Relaxed structures: CoNi2Si6

One point defect at a time was put into CoNi2Si6: Co interstitial; Ni interstitial. The perfect cell has 36 atoms. Its lattice was held, and the atoms relaxed.

A neutral Co interstitial in CoNi2Si6 (Immm), 36-atom cell, relaxed in PBEsol (VASP):
37
Lattice="3.7832 5.3321 0 -3.7832 5.3321 0 -3.7832 0 11.3502" pbc="T T T"
Si -0.045 1.314 1.817
Ni -1.919 2.666 1.847
Si -0.045 4.018 1.817
Si -0.054 6.62 1.907
Ni -1.957 7.998 1.864
Si -0.054 9.376 1.907
Si -1.945 1.342 3.752
Si -1.945 3.99 3.752
Ni -0.053 5.313 3.751
Ni -3.836 5.351 3.751
Si -1.944 6.675 3.768
Si -1.944 9.321 3.768
Co -1.947 2.666 5.606
Si -3.834 3.974 5.625
Si -0.06 3.973 5.636
Si -3.843 6.691 5.636
Si -0.051 6.69 5.625
Co -1.946 7.998 5.632
Si -1.951 1.361 7.5
Si -1.951 3.971 7.5
Ni -3.841 5.315 7.494
Ni -0.058 5.349 7.494
Si -1.949 6.67 7.501
Si -1.949 9.326 7.501
Si -3.863 6.63 9.341
Si -3.863 9.366 9.341
Si -3.816 1.321 9.418
Co -1.954 2.666 9.4
Si -3.816 4.011 9.418
Ni -1.929 7.998 9.397
Si -2.015 4.041 11.27
Si -5.642 4.07 11.283
Co -0.045 5.269 11.305
Co -3.829 5.395 11.305
Si -5.798 6.623 11.27
Si -1.859 6.594 11.283
Ni -3.791 7.998 11.326

A neutral Ni interstitial in CoNi2Si6 (Immm), 36-atom cell, relaxed in PBEsol (VASP):
{"group": "Fmm2", "cell": {"a": 7.566, "b": 10.664, "c": 22.7}, "sites": [["Co", "8c", 0, 0.2492, 0.251], ["Co", "8d", 0.2477, 0, 0.9996], ["Ni", "4a", 0, 0, 0.5871], ["Ni", "8c", 0, 0.2442, 0.5834], ["Ni", "8c", 0, 0.2493, 0.9153], ["Ni", "8d", 0.2457, 0, 0.1669], ["Ni", "8d", 0.2499, 0, 0.8336], ["Si", "8c", 0, 0.1248, 0.3326], ["Si", "8c", 0, 0.125, 0.8324], ["Si", "8c", 0, 0.1251, 0.9994], ["Si", "8c", 0, 0.1253, 0.4966], ["Si", "8c", 0, 0.1275, 0.1674], ["Si", "8c", 0, 0.1281, 0.6712], ["Si", "16e", 0.2384, 0.1279, 0.0822], ["Si", "16e", 0.2493, 0.1262, 0.2504], ["Si", "16e", 0.2494, 0.1242, 0.9169]]}
